Relaxed structures: Sc4Sb3Se

One point defect at a time was put into Sc4Sb3Se: Sb-on-Sc antisite (next to 4 Sb and 2 Se); Sc interstitial; H interstitial. The perfect cell has 32 atoms. Its lattice was held, and the atoms relaxed.

A neutral Sb-on-Sc antisite (next to 4 Sb and 2 Se) in Sc4Sb3Se (Cmmm), 32-atom cell, relaxed in r2SCAN:
{"group": "Imm2", "cell": {"a": 11.564, "b": 16.341, "c": 8.195}, "sites": [["Sb", "2a", 0, 0, 0.7059], ["Sb", "4c", 0.2477, 0.5, 0.2552], ["Sb", "4c", 0.249, 0, 0.2526], ["Sb", "4d", 0, 0.1326, 0.494], ["Sb", "4d", 0, 0.3753, 0.501], ["Sb", "8e", 0.2499, 0.2491, 0.7529], ["Sc", "2a", 0, 0, 0.2415], ["Sc", "2b", 0, 0.5, 0.2436], ["Sc", "2b", 0, 0.5, 0.7548], ["Sc", "4d", 0, 0.253, 0.7624], ["Sc", "4d", 0, 0.258, 0.2341], ["Sc", "8e", 0.2436, 0.3749, 0.0011], ["Sc", "8e", 0.2461, 0.1262, 0.0055], ["Se", "4d", 0, 0.131, 0.0099], ["Se", "4d", 0, 0.3776, 0.999]]}

A neutral Sb-on-Sc antisite (next to 4 Sb and 2 Se) in Sc4Sb3Se (Cmmm), 32-atom cell, relaxed in PBEsol:
{"group": "Imm2", "cell": {"a": 11.414, "b": 16.12, "c": 8.09}, "sites": [["Sb", "2a", 0, 0, 0.7084], ["Sb", "4c", 0.2475, 0.5, 0.2562], ["Sb", "4c", 0.2491, 0, 0.2527], ["Sb", "4d", 0, 0.1339, 0.4931], ["Sb", "4d", 0, 0.3753, 0.5006], ["Sb", "8e", 0.25, 0.2509, 0.2532], ["Sc", "2a", 0, 0, 0.2422], ["Sc", "2b", 0, 0.5, 0.241], ["Sc", "2b", 0, 0.5, 0.7568], ["Sc", "4d", 0, 0.2534, 0.7647], ["Sc", "4d", 0, 0.2582, 0.2319], ["Sc", "8e", 0.2426, 0.3751, 0.0014], ["Sc", "8e", 0.2453, 0.1263, 0.006], ["Se", "4d", 0, 0.1292, 0.0072], ["Se", "4d", 0, 0.3781, 0.9984]]}

A neutral Sc interstitial in Sc4Sb3Se (Cmmm), 32-atom cell, relaxed in r2SCAN:
{"group": "Imm2", "cell": {"a": 11.564, "b": 16.341, "c": 8.195}, "sites": [["Sb", "4c", 0.232, 0, 0.2394], ["Sb", "4c", 0.2465, 0, 0.7485], ["Sb", "4d", 0, 0.1499, 0.5145], ["Sb", "4d", 0, 0.3818, 0.4924], ["Sb", "8e", 0.2492, 0.2487, 0.2447], ["Sc", "2a", 0, 0, 0.0522], ["Sc", "2a", 0, 0, 0.3782], ["Sc", "2a", 0, 0, 0.7146], ["Sc", "2b", 0, 0.5, 0.2342], ["Sc", "2b", 0, 0.5, 0.7546], ["Sc", "4d", 0, 0.2593, 0.237], ["Sc", "4d", 0, 0.2703, 0.7577], ["Sc", "8e", 0.247, 0.3757, 0.9968], ["Sc", "8e", 0.2481, 0.1283, 0.9917], ["Se", "4d", 0, 0.1505, 0.9789], ["Se", "4d", 0, 0.3821, 0.9983]]}

A neutral Sc interstitial in Sc4Sb3Se (Cmmm), 32-atom cell, relaxed in PBEsol:
{"group": "Imm2", "cell": {"a": 11.414, "b": 16.12, "c": 8.09}, "sites": [["Sb", "4c", 0.232, 0, 0.2399], ["Sb", "4c", 0.2476, 0, 0.7466], ["Sb", "4d", 0, 0.152, 0.5176], ["Sb", "4d", 0, 0.3815, 0.4898], ["Sb", "8e", 0.2494, 0.2486, 0.2436], ["Sc", "2a", 0, 0, 0.065], ["Sc", "2a", 0, 0, 0.3893], ["Sc", "2a", 0, 0, 0.7253], ["Sc", "2b", 0, 0.5, 0.2321], ["Sc", "2b", 0, 0.5, 0.7551], ["Sc", "4d", 0, 0.2578, 0.2316], ["Sc", "4d", 0, 0.273, 0.7603], ["Sc", "8e", 0.2455, 0.3757, 0.996], ["Sc", "8e", 0.2467, 0.1277, 0.9906], ["Se", "4d", 0, 0.1484, 0.9709], ["Se", "4d", 0, 0.3827, 0.9995]]}

A neutral H interstitial in Sc4Sb3Se (Cmmm), 32-atom cell, relaxed in r2SCAN:
{"group": "Imm2", "cell": {"a": 8.195, "b": 16.341, "c": 11.564}, "sites": [["H", "2b", 0, 0.5, 0.9103], ["Sb", "4c", 0.2464, 0, 0.2374], ["Sb", "4c", 0.2483, 0.5, 0.2382], ["Sb", "4d", 0, 0.1208, 0.4926], ["Sb", "4d", 0, 0.3773, 0.4955], ["Sb", "8e", 0.2481, 0.2508, 0.7449], ["Sc", "4c", 0.2134, 0.5, 0.9857], ["Sc", "4c", 0.2413, 0, 0.9881], ["Sc", "4d", 0, 0.1247, 0.7446], ["Sc", "4d", 0, 0.1253, 0.2418], ["Sc", "4d", 0, 0.3737, 0.2416], ["Sc", "4d", 0, 0.3774, 0.752], ["Sc", "8e", 0.249, 0.2513, 0.4948], ["Se", "4d", 0, 0.1239, 0.9919], ["Se", "4d", 0, 0.3596, 0.0007]]}

A neutral H interstitial in Sc4Sb3Se (Cmmm), 32-atom cell, relaxed in PBEsol:
{"group": "Imm2", "cell": {"a": 8.09, "b": 16.12, "c": 11.414}, "sites": [["H", "2b", 0, 0.5, 0.8842], ["Sb", "4c", 0.2397, 0, 0.2341], ["Sb", "4c", 0.2473, 0.5, 0.2364], ["Sb", "4d", 0, 0.1199, 0.4933], ["Sb", "4d", 0, 0.3775, 0.4997], ["Sb", "8e", 0.2449, 0.2515, 0.7452], ["Sc", "4c", 0.2161, 0.5, 0.9828], ["Sc", "4c", 0.2389, 0, 0.9856], ["Sc", "4d", 0, 0.1244, 0.7475], ["Sc", "4d", 0, 0.1275, 0.2408], ["Sc", "4d", 0, 0.3728, 0.2448], ["Sc", "4d", 0, 0.3827, 0.7611], ["Sc", "8e", 0.2494, 0.2491, 0.995], ["Se", "4d", 0, 0.1255, 0.9921], ["Se", "4d", 0, 0.3634, 0.0038]]}
